Relaxed structures: Ag3In

In Ag3In, every Ag atom was replaced by Mg or Pt. Each began in the structure of Ag3In, and the atoms and the lattice relaxed within its symmetry.

Ag3In (Pm-3m), relaxed in revPBE (GPAW):
{"group": "Pm-3m", "cell": {"a": 4.277}, "sites": [["Ag", "3c", 0, 0.5, 0.5], ["In", "1a", 0, 0, 0]]}

Ag3In (Pm-3m), relaxed in SCAN (GPAW):
{"group": "Pm-3m", "cell": {"a": 4.169}, "sites": [["Ag", "3c", 0, 0.5, 0.5], ["In", "1a", 0, 0, 0]]}

Ag3In (Pm-3m), relaxed in LDA (SIESTA):
{"group": "Pm-3m", "cell": {"a": 4.111}, "sites": [["Ag", "3c", 0, 0.5, 0.5], ["In", "1a", 0, 0, 0]]}

Mg3In (Pm-3m), relaxed in PBEsol (VASP):
{"group": "Pm-3m", "cell": {"a": 4.452}, "sites": [["In", "1a", 0, 0, 0], ["Mg", "3c", 0, 0.5, 0.5]]}

Mg3In (Pm-3m), relaxed in revPBE (GPAW):
{"group": "Pm-3m", "cell": {"a": 4.537}, "sites": [["In", "1a", 0, 0, 0], ["Mg", "3c", 0, 0.5, 0.5]]}

Mg3In (Pm-3m), relaxed in SCAN (GPAW):
{"group": "Pm-3m", "cell": {"a": 4.451}, "sites": [["In", "1a", 0, 0, 0], ["Mg", "3c", 0, 0.5, 0.5]]}

Pt3In (Pm-3m), relaxed in PBEsol (VASP):
{"group": "Pm-3m", "cell": {"a": 3.993}, "sites": [["In", "1a", 0, 0, 0], ["Pt", "3c", 0, 0.5, 0.5]]}

Pt3In (Pm-3m), relaxed in revPBE (GPAW):
{"group": "Pm-3m", "cell": {"a": 4.066}, "sites": [["In", "1a", 0, 0, 0], ["Pt", "3c", 0, 0.5, 0.5]]}

Pt3In (Pm-3m), relaxed in SCAN (GPAW):
{"group": "Pm-3m", "cell": {"a": 3.979}, "sites": [["In", "1a", 0, 0, 0], ["Pt", "3c", 0, 0.5, 0.5]]}

Mg3In (Pm-3m), held on the lattice of Ag3In, relaxed in PBEsol (VASP):
{"group": "Pm-3m", "cell": {"a": 4.14}, "sites": [["In", "1a", 0, 0, 0], ["Mg", "3c", 0, 0.5, 0.5]]}

Mg3In (Pm-3m), held on the lattice of Ag3In, relaxed in revPBE (GPAW):
{"group": "Pm-3m", "cell": {"a": 4.277}, "sites": [["In", "1a", 0, 0, 0], ["Mg", "3c", 0, 0.5, 0.5]]}

Mg3In (Pm-3m), held on the lattice of Ag3In, relaxed in SCAN (GPAW):
{"group": "Pm-3m", "cell": {"a": 4.169}, "sites": [["In", "1a", 0, 0, 0], ["Mg", "3c", 0, 0.5, 0.5]]}

Mg3In (Pm-3m), held on the lattice of Ag3In, relaxed in LDA (SIESTA):
{"group": "Pm-3m", "cell": {"a": 4.111}, "sites": [["In", "1a", 0, 0, 0], ["Mg", "3c", 0, 0.5, 0.5]]}
